Computed properties of Zr5Mo (Cmmm)

This crystal was derived from Ta5Mo (Cmmm) by replacing Ta by Zr.

Method
The DFT code relaxed the cell in r2SCAN, with the DFT code's soft PAW datasets, plane waves to 500 eV, Gaussian smearing of 0.1 eV. A copy was also relaxed with the hybrid HSE06, PBEsol and the machine-learned potential PET-MAD-S 1.6.

Computing times, on virtual CPUs of a shared AMD EPYC server
Method | k-points | One run
r2SCAN | 9×9×12 | 2.2 min on 1 CPU
PBEsol | 9×9×12 | 67 s on 1 CPU
HSE06 | 7×7×10 | 60 s on 8 CPUs
PET-MAD-S 1.6 | n/a | under 1 s on 1 CPU
PBEsol+DMFT (w2dynamics) | 10×8×8 | not given
One run is the wall time to compute the 6-atom cell from scratch, at fixed geometry with those k-points, plus any analysis of its bands, orbitals and charges, which differs between methods. DMFT's k-points and times are for primitive cells, which can have fewer atoms, and one run covers its bands and all the iterations of its loop.

HSE06 tends to make a metal's bands too wide and its moments too large, so a GGA is often nearer to measurement. The density of states is a broadened average over interpolated bands, and can be 20% or more from the value at the Fermi level itself.

Structure
The crystal is orthorhombic (Cmmm). Its primitive cell in extended XYZ format, in Å:
6
Lattice="2.5041 -7.7477 0 2.5041 7.7477 0 0 0 3.3902" pbc="T T T"
Mo 2.504 0 1.695
Zr 0 0 0
Zr 2.504 -2.154 0
Zr 2.504 2.154 0
Zr 2.504 -4.95 1.695
Zr 2.504 4.95 1.695

Stability
At 0 K, r2SCAN finds a vibration that is very soft or unstable.

Properties
Property | r2SCAN | HSE06 | PBEsol | PET-MAD-S 1.6
Formation energy (eV/atom) | 0.016 | 0.033 | 0.009 | −0.008
Volume per atom (Å³) | 21.92 | 21.93 | 20.93 | 22.02
Bulk modulus (GPa) | n/a | n/a | 104 | 93
Density of states at E_F (states/eV per atom) | 1.10 | 0.85 | 1.29 | n/a
Shear modulus (GPa) | n/a | n/a | 35 | 39
Debye temperature from elasticity (K) | n/a | n/a | 266 | 282
Highest phonon at Γ (cm⁻¹) | 193 | 204 | 192 | 185

It has no band gap in r2SCAN, and the states at the Fermi level are mainly Zr d. It has none in HSE06 either. The force field EAM has no result, as it relaxes the crystal to another structure. Dynamical mean-field theory (PBEsol+DMFT in w2dynamics; U = 3.2 eV and J = 0.53 eV on Mo d) describes the paramagnet at 600 K. Such results depend on U and J. The paramagnet is a Fermi liquid. It has a mass enhancement of 1.0 and no large unscreened d moment.